TlAgCdS2 (P2/c)

This crystal was modelled from KAgCdS2 (P2/c) by replacing K by Tl.

VASP relaxed the cell in r2SCAN, with PBE PAW potentials (S, Ag, Cd, Tl_d), a 450 eV cutoff, Gaussian smearing of 0.02 eV. A copy was also relaxed with the hybrid HSE06 (VASP), PBEsol (VASP) and the machine-learned potential PET-OMAD-S.

Computing times, on virtual CPUs of a shared Intel Xeon server
Method | k-points | One run
r2SCAN (VASP) | 4×5×4 | not given
r2SCAN (GPAW) | 4×5×4 | 4.5 min on 8 CPUs
PBEsol (VASP) | 4×5×4 | not given
MS2 (GPAW) | 4×5×4 | 4.3 min on 8 CPUs
OFR2 (VASP) | 4×5×4 | not given
HSE06 (VASP) | 3×3×3 | not given
r2SCANh (VASP) | 2×3×2 | not given
PET-OMAD-S | n/a | under 1 s on 1 CPU
One run is the wall time to compute the 10-atom cell from scratch, at fixed geometry with those k-points, plus any analysis of its bands, orbitals and charges, which differs between methods. Semilocal runs correct the energies, forces and stresses of HSE06 (VASP) for a coarse k-mesh, and a single run's time leaves them out.

Spin-orbit coupling is left out of the properties listed below, though the crystal holds Tl. The formation energy's elemental references include the S8 molecule. The HSE06 k-mesh is coarse, which can put its gap about 0.05 eV off.

The crystal is monoclinic (P2/c). Its primitive cell in fractional coordinates:
a, b, c = 6.964, 5.631, 6.92 Å; α, β, γ = 90°, 105.48°, 90°
S 0.2605 0.1948 0.9404
S 0.7395 0.8052 0.0596
S 0.7395 0.1948 0.5596
S 0.2605 0.8052 0.4404
Tl 0 0.2946 0.25
Tl 0 0.7054 0.75
Ag 0.5 0.5 0
Ag 0.5 0.5 0.5
Cd 0.5 0.993 0.25
Cd 0.5 0.007 0.75

At 0 K, PET-OMAD-S finds a vibration that is very soft or unstable.

Property | r2SCAN | HSE06 | PBEsol | PET-OMAD-S
Band gap (eV) | 1.56 | 2.23 | 0.93 | n/a
Formation energy (eV/atom) | −0.440 | −0.397 | −0.303 | −0.308
Volume per atom (Å³) | 26.16 | 27.37 | 24.76 | 24.77
Bulk modulus (GPa) | n/a | n/a | n/a | 27
Harmonic-mean electron mass (m_e) | 0.417 | n/a | 0.394 | n/a
Harmonic-mean hole mass (m_e) | 0.94 | n/a | 0.84 | n/a

In r2SCAN the gap is indirect; the valence edge is mainly S p.